Relaxed structures: PtNiPb2O6

In PtNiPb2O6, every Ni atom was replaced by Mn, Co or Zn. Each began in the structure of PtNiPb2O6, and the atoms and the lattice relaxed within its symmetry.

PtNiPb2O6 (R3), spin-polarized, relaxed in PBEsol (VASP) (doubtful):
{"group": "R3", "cell": {"a": 5.582, "c": 13.325}, "sites": [["Ni", "3a", 0, 0, 0.7856], ["O", "9b", 0.0126, 0.4231, 0.5458], ["O", "9b", 0.0128, 0.5935, 0.0456], ["Pb", "3a", 0, 0, 0.0207], ["Pb", "3a", 0, 0, 0.5273], ["Pt", "3a", 0, 0, 0.289]]}

PtMnPb2O6 (R-3), spin-polarized, relaxed in PBEsol (VASP):
{"group": "R-3", "cell": {"a": 5.595, "c": 13.162}, "sites": [["Mn", "3b", 0, 0, 0.5], ["O", "18f", 0.0155, 0.4419, 0.2515], ["Pb", "6c", 0, 0, 0.2538], ["Pt", "3a", 0, 0, 0]]}

PtCoPb2O6 (R-3), spin-polarized, relaxed in PBEsol (VASP) (doubtful):
{"group": "R-3", "cell": {"a": 5.579, "c": 12.965}, "sites": [["Co", "3b", 0, 0, 0.5], ["O", "18f", 0.0212, 0.4326, 0.2529], ["Pb", "6c", 0, 0, 0.2565], ["Pt", "3a", 0, 0, 0]]}

PtZnPb2O6 (R3), relaxed in PBEsol (VASP):
{"group": "R3", "cell": {"a": 5.604, "c": 13.973}, "sites": [["O", "9b", 0.0708, 0.7156, 0.2869], ["O", "9b", 0.0922, 0.339, 0.7803], ["Pb", "3a", 0, 0, 0.4758], ["Pb", "3a", 0, 0, 0.9981], ["Pt", "3a", 0, 0, 0.7063], ["Zn", "3a", 0, 0, 0.2214]]}

PtZnPb2O6 (R3), held on the lattice of PtNiPb2O6, relaxed in r2SCAN (VASP):
{"group": "R3", "cell": {"a": 5.579, "c": 13.899}, "sites": [["O", "9b", 0.0606, 0.7107, 0.2873], ["O", "9b", 0.0964, 0.3423, 0.7807], ["Pb", "3a", 0, 0, 0.4739], ["Pb", "3a", 0, 0, 0.9992], ["Pt", "3a", 0, 0, 0.7063], ["Zn", "3a", 0, 0, 0.2201]]}

PtZnPb2O6 (R3), held on the lattice of PtNiPb2O6, relaxed in PBEsol (VASP):
{"group": "R3", "cell": {"a": 5.582, "c": 13.325}, "sites": [["O", "9b", 0.0035, 0.4208, 0.5474], ["O", "9b", 0.0211, 0.6011, 0.045], ["Pb", "3a", 0, 0, 0.0178], ["Pb", "3a", 0, 0, 0.529], ["Pt", "3a", 0, 0, 0.2904], ["Zn", "3a", 0, 0, 0.7823]]}
